Relaxed structures: MgZn2O3

Films of MgZn2O3 with (010) faces were cut to different thicknesses. Each has the bulk's composition, and bare surfaces. Indices refer to the conventional cell of the ordered crystal (Cc). On the cubic axes of the simpler crystal in which Mg and Zn aren't told apart, (010) is of the type {110}. The in-plane lattice was held at the bulk's, and all atoms relaxed.

MgZn2O3 (Cc), relaxed in HSE06:
{"group": "Cc", "cell": {"a": 5.59, "b": 9.675, "c": 5.6, "beta": 109.6}, "sites": [["Mg", "4a", 0.4997, 0.4159, 0.4995], ["O", "4a", 0.1214, 0.0815, 0.3717], ["O", "4a", 0.1227, 0.2495, 0.8735], ["O", "4a", 0.126, 0.4163, 0.3735], ["Zn", "4a", 0.4969, 0.0828, 0.4974], ["Zn", "4a", 0.4992, 0.2506, 0.9975]]}

The (010) surface of MgZn2O3 (Cc), 4.8 Å film, relaxed in HSE06:
12
Lattice="5.6 0.0023 0 -1.8774 5.2658 0 0 0 16.2433" pbc="T T F"
O 0.069 1.916 6.525
O 1.952 4.58 6.526
Mg 5.548 0.052 6.604
Zn 1.701 2.759 6.732
Zn -0.893 2.614 8.122
O -0.894 4.589 8.087
Zn 0.968 5.248 8.122
O 2.845 1.957 8.156
Zn 5.44 0.128 9.511
Mg 1.809 2.684 9.639
O 0.091 1.946 9.717
O 1.93 4.55 9.718

The (010) surface of MgZn2O3 (Cc), 4.8 Å film, relaxed in PBEsol:
12
Lattice="5.5907 0 0 -1.8764 5.2511 0 0 0 16.2433" pbc="T T F"
O 0.058 1.918 6.511
O 1.937 4.572 6.513
Mg 5.553 0.039 6.596
Zn 1.678 2.763 6.768
O 2.85 1.943 8.149
Zn -0.88 2.597 8.122
O -0.883 4.568 8.094
Zn 0.977 5.223 8.122
Zn 5.412 0.138 9.475
Mg 1.819 2.664 9.647
O 0.08 1.947 9.731
O 1.916 4.544 9.732

The (010) surface of MgZn2O3 (Cc), 4.8 Å film, relaxed in r2SCAN:
12
Lattice="5.5872 0.0013 0 -1.874 5.2519 0 0 0 16.2433" pbc="T T F"
O 0.062 1.914 6.522
O 1.942 4.572 6.523
Mg 5.547 0.042 6.581
Zn 1.687 2.758 6.764
Zn -0.886 2.603 8.122
O -0.89 4.574 8.078
Zn 0.97 5.23 8.122
O 2.841 1.949 8.165
Zn 5.418 0.133 9.479
O 0.086 1.945 9.72
Mg 1.817 2.667 9.663
O 1.919 4.54 9.722

The (010) surface of MgZn2O3 (Cc), 9.6 Å film, relaxed in HSE06:
24
Lattice="5.6 0.0023 0 -1.8774 5.2658 0 0 0 21.0671" pbc="T T F"
O 0.048 1.927 6.515
O 1.935 4.595 6.518
Mg 5.525 0.069 6.651
Zn 1.676 2.777 6.732
Zn 2.835 0.01 8.071
O 2.812 1.98 8.125
Zn -0.921 2.614 8.069
O -0.902 4.595 8.096
O 0.026 1.976 9.727
Mg 1.881 2.621 9.75
O 1.892 4.591 9.721
Zn -1.842 5.265 9.741
O 2.826 1.977 11.34
Mg -0.919 2.62 11.317
O -0.908 4.59 11.346
Zn 0.958 5.266 11.326
O 0.012 1.978 12.942
Zn 0.035 0.009 12.996
Zn 1.879 2.615 12.998
O 1.898 4.596 12.971
Zn 4.476 2.778 14.335
Mg 2.725 0.067 14.416
O -0.865 4.594 14.549
O 2.848 1.928 14.552

The (010) surface of MgZn2O3 (Cc), 9.6 Å film, relaxed in PBEsol:
24
Lattice="5.5907 0 0 -1.8764 5.2511 0 0 0 21.0671" pbc="T T F"
O 0.034 1.932 6.504
O 1.917 4.592 6.513
Mg 5.525 0.06 6.663
Zn 1.648 2.784 6.767
Zn 2.84 0.007 8.079
O 2.812 1.971 8.121
Zn -0.916 2.598 8.072
O -0.89 4.574 8.115
O 0.022 1.962 9.721
O 1.893 4.582 9.723
Zn -1.835 5.246 9.744
Mg 1.879 2.608 9.75
O 2.818 1.962 11.346
Mg -0.916 2.608 11.317
O -0.903 4.582 11.344
Zn 0.96 5.246 11.323
O 0.016 1.971 12.946
Zn 0.044 0.007 12.988
Zn 1.879 2.598 12.995
O 1.905 4.574 12.952
Zn 4.443 2.784 14.3
Mg 2.729 0.06 14.404
O 2.829 1.932 14.563
O -0.879 4.592 14.554

The (010) surface of MgZn2O3 (Cc), 9.6 Å film, relaxed in r2SCAN:
24
Lattice="5.5872 0.0013 0 -1.874 5.2519 0 0 0 21.0671" pbc="T T F"
O 0.04 1.925 6.513
O 1.924 4.59 6.523
Mg 5.523 0.06 6.644
Zn 1.659 2.778 6.758
Zn 2.834 0.009 8.082
O 2.806 1.974 8.133
Zn -0.919 2.602 8.073
O -0.896 4.58 8.102
O 0.024 1.968 9.724
O 1.889 4.58 9.726
Zn -1.836 5.249 9.738
Mg 1.876 2.612 9.755
O 2.818 1.969 11.343
Mg -0.917 2.612 11.312
O -0.905 4.58 11.341
Zn 0.958 5.25 11.329
O 0.012 1.974 12.934
Zn 0.04 0.009 12.985
Zn 1.875 2.603 12.994
O 1.898 4.581 12.965
Zn 4.453 2.778 14.309
Mg 2.73 0.059 14.423
O -0.869 4.589 14.544
O 2.833 1.926 14.554

The (010) surface of MgZn2O3 (Cc), 14.5 Å film, relaxed in HSE06:
36
Lattice="5.6 0.0023 0 -1.8774 5.2658 0 0 0 25.8908" pbc="T T F"
O 0.04 1.932 6.514
O 1.926 4.601 6.506
Mg 5.516 0.073 6.641
Zn 1.669 2.783 6.723
Zn 2.826 0.016 8.061
O 2.805 1.986 8.117
Zn -0.928 2.619 8.071
O -0.911 4.6 8.086
Zn 0.024 0.005 9.726
O 0.018 1.982 9.731
Mg 1.874 2.629 9.738
O 1.882 4.598 9.71
Zn 2.828 0.005 11.323
O 2.824 1.984 11.326
Mg -0.92 2.622 11.336
O -0.915 4.59 11.329
O 0.016 1.976 12.94
Zn 1.89 2.627 12.949
Zn -1.849 5.259 12.942
O 1.877 4.61 12.951
O 2.824 1.958 14.562
Zn -0.911 2.637 14.568
O -0.915 4.615 14.564
Mg 0.941 5.256 14.555
O 0.021 1.964 16.181
Zn 1.886 2.639 16.164
O 1.879 4.616 16.16
Mg -1.865 5.261 16.153
O 2.828 1.968 17.804
Zn -0.913 2.648 17.83
O -0.934 4.617 17.774
Zn 0.934 5.253 17.819
Zn 5.407 0.151 19.168
Mg 1.777 2.705 19.249
O 0.065 1.967 19.384
O 1.902 4.566 19.377

The (010) surface of MgZn2O3 (Cc), 14.5 Å film, relaxed in PBEsol:
36
Lattice="5.5907 0 0 -1.8764 5.2511 0 0 0 25.8908" pbc="T T F"
O 0.024 1.939 6.513
O 1.906 4.6 6.506
Mg 5.515 0.066 6.66
Zn 1.639 2.793 6.766
Zn 2.83 0.015 8.073
O 2.803 1.979 8.119
Zn -0.923 2.604 8.085
O -0.9 4.581 8.112
Zn 0.028 0.003 9.735
O 0.013 1.97 9.736
Mg 1.871 2.617 9.746
O 1.881 4.591 9.716
Zn 2.826 0.002 11.322
O 2.815 1.969 11.339
Mg -0.919 2.609 11.348
O -0.91 4.581 11.332
O 1.88 4.59 12.937
Zn -1.845 5.24 12.938
O 0.023 1.964 12.954
Zn 1.888 2.614 12.953
Mg 0.938 5.234 14.542
O 2.823 1.955 14.558
Zn -0.908 2.627 14.568
O -0.918 4.595 14.552
Mg -1.863 5.242 16.145
O 0.024 1.965 16.175
Zn 1.886 2.629 16.156
O 1.87 4.596 16.155
O 2.834 1.956 17.779
Zn -0.904 2.641 17.818
O -0.931 4.604 17.772
Zn 0.934 5.229 17.806
Zn 5.372 0.168 19.125
Mg 1.781 2.692 19.231
O 0.049 1.974 19.385
O 1.881 4.564 19.378

The (010) surface of MgZn2O3 (Cc), 14.5 Å film, relaxed in r2SCAN:
36
Lattice="5.5872 0.0013 0 -1.874 5.2519 0 0 0 25.8908" pbc="T T F"
O 0.031 1.93 6.523
O 1.914 4.597 6.515
Mg 5.514 0.064 6.641
Zn 1.651 2.785 6.757
Zn 2.824 0.017 8.075
O 2.797 1.981 8.131
Zn -0.925 2.606 8.085
O -0.905 4.585 8.099
Zn 0.027 0.004 9.729
O 0.016 1.975 9.739
O 1.879 4.588 9.718
Mg 1.869 2.621 9.751
Zn 2.822 0.005 11.325
O 2.816 1.976 11.337
Mg -0.918 2.613 11.343
O -0.911 4.579 11.329
O 0.018 1.969 12.945
O 1.875 4.596 12.946
Zn -1.844 5.244 12.936
Zn 1.886 2.618 12.955
Mg 0.938 5.239 14.547
O 2.819 1.953 14.561
Zn -0.908 2.63 14.565
O -0.915 4.601 14.554
Mg -1.862 5.246 16.14
O 0.022 1.961 16.173
Zn 1.883 2.631 16.162
O 1.873 4.601 16.152
O 2.826 1.96 17.792
Zn -0.906 2.642 17.816
O -0.933 4.606 17.76
Zn 0.932 5.233 17.806
Zn 5.381 0.16 19.134
Mg 1.784 2.69 19.25
O 0.058 1.97 19.376
O 1.888 4.557 19.368
